Trigonal GaIn3B2N6 from first principles

This crystal was derived from GaAl3B2N6 (P3m1; itself made from AlN by substitution) by replacing Al by In.

How was it computed?
We optimised the atoms and lattice with plane-wave PBE in Quantum ESPRESSO, keeping the symmetry. We then ran the hybrid HSE06@PBE (GPAW) on the result. For comparison we relaxed it with the machine-learned potential PET-OMAD-S.

Computing times, on virtual CPUs of a shared server
Method | k-points | One run
PBE (Quantum ESPRESSO) | 9×9×2 | 3.3 min on 8 CPUs
r2SCAN (VASP) | 9×9×2 | not given
HSE06@PBE (GPAW) | 5×5×1 | not given
PET-OMAD-S | n/a | under 1 s on 1 CPU
One run is the wall time to compute the 12-atom cell from scratch, at fixed geometry with those k-points, plus any analysis of its bands, orbitals and charges, which differs between methods.

A machine-learned potential finds that this structure, once disturbed, distorts and gains at least 338 meV per atom.

What does the calculation predict?
Method | Band gap (eV) | Formation energy (eV/atom) | Volume per atom (Å³)
PBE | 0.28 | 0.143 | 11.84
HSE06@PBE | 1.32 | n/a | n/a
PET-OMAD-S | n/a | 0.002 | 11.55

The PBE gap is so narrow that the bands may be crossed or inverted.

What is known of its stability?
At 0 K, PET-OMAD-S finds it unstable, with imaginary vibration at the zone centre (down to 39i cm⁻¹). In PBE it is unstable against its elements.

Where are the atoms?
data_GaIn3B2N6
_symmetry_space_group_name_H-M 'P3m1'
_symmetry_Int_Tables_number 156
_cell_length_a 3.204
_cell_length_b 3.204
_cell_length_c 15.982
_cell_angle_alpha 90
_cell_angle_beta 90
_cell_angle_gamma 120
loop_
_atom_site_label
_atom_site_fract_x
_atom_site_fract_y
_atom_site_fract_z
B1 0.6667 0.3333 0.1879
B2 0.6667 0.3333 0.5084
N1 0.6667 0.3333 0.2796
N2 0.3333 0.6667 0.1545
N3 0.6667 0.3333 0.601
N4 0.3333 0.6667 0.4746
N5 0.6667 0.3333 0.9575
N6 0.3333 0.6667 0.7642
In1 0.3333 0.6667 0.3403
In2 0.6667 0.3333 0.8262
In3 0.3333 0.6667 0.02
Ga1 0.3333 0.6667 0.6458